Relaxed structures: SrFe2As2

One point defect at a time was put into SrFe2As2: As-on-Fe antisite; As vacancy. The perfect cell has 25 atoms. Its lattice was held, and the atoms relaxed.

A neutral As-on-Fe antisite in SrFe2As2 (I4/mmm), 25-atom cell, spin-polarized, relaxed in PBE (VASP) (doubtful):
{"group": "I-4", "cell": {"a": 8.873, "c": 11.614}, "sites": [["As", "2c", 0, 0.5, 0.25], ["As", "4e", 0, 0, 0.144], ["As", "8g", 0.1059, 0.3004, 0.6482], ["As", "8g", 0.1112, 0.2767, 0.3736], ["Fe", "2d", 0, 0.5, 0.75], ["Fe", "8g", 0.095, 0.8007, 0.7475], ["Fe", "8g", 0.0965, 0.7914, 0.2485], ["Sr", "2b", 0, 0, 0.5], ["Sr", "8g", 0.0936, 0.3006, 0.0013]]}
